Computed properties of Mn3FeSe4F4 (P3m1)

Mn3FeSe4F4 was built from MnSeF (P3m1) by replacing 25% of the Mn by Fe in an ordered pattern.

How was it computed?
We optimised the atoms and lattice with plane-wave rev-vdW-DF2 in VASP, keeping the symmetry. We then ran the hybrid HSE06 (VASP), r2SCAN+rVV10 (VASP) and TM (VASP) on the result.

Computing times, on virtual CPUs of a shared Intel Xeon server
Method | k-points | One run
rev-vdW-DF2 (VASP) | 6×6×6 | 7.5 min on 16 CPUs
r2SCAN+rVV10 (VASP) | 6×6×6 | 9.5 min on 16 CPUs
TM (VASP) | 6×6×6 | 36 min on 16 CPUs
HSE06 (VASP) | 3×3×3 | 26 min on 16 CPUs
One run is the wall time to compute the 12-atom cell from scratch, at fixed geometry with those k-points, plus any analysis of its bands, orbitals and charges, which differs between methods.

A machine-learned potential finds that this structure, once disturbed, distorts and gains at least 126 meV per atom. The formation energy's elemental references include antiferromagnetic fcc Mn. TM is Tao and Mo's meta-GGA, which comes from an expansion of the density matrix. The density of states is a broadened average over interpolated bands, and can be 20% or more from the value at the Fermi level itself. The spins were started parallel, and another order may lie lower.

What does the calculation predict?
Property | Method and value
Formation energy (eV/atom) | rev-vdW-DF2 gives −1.120
Spin moment per atom (μB) | rev-vdW-DF2 gives 1.20, HSE06 gives 1.42, r2SCAN+rVV10 gives 1.35, TM gives 1.20
Volume per atom (Å³) | rev-vdW-DF2 gives 17.09
Density of states within 0.4 eV of E_F (states/eV per atom) | rev-vdW-DF2 gives 0.65, r2SCAN+rVV10 gives 0.46, TM gives 0.55

It has no band gap in rev-vdW-DF2, and the states at the Fermi level are mainly Fe d and Mn d. PBEsol+DMFT in the program w2dynamics has no result, as it moved more charge than its fixed density allows.

Where are the atoms?
{"space_group": "P3m1 (No. 156)", "abc_angstrom": [6.617, 6.617, 5.41], "angles": [90, 90, 120], "sites": [["F", "3d", 0.1707, 0.3414, 0.1754], ["F", "1c", 0.6667, 0.3333, 0.1757], ["Fe", "1a", 0, 0, 0.9702], ["Mn", "3d", 0.0017, 0.5009, 0.9952], ["Se", "3d", 0.3356, 0.1678, 0.7024], ["Se", "1b", 0.3333, 0.6667, 0.6984]]}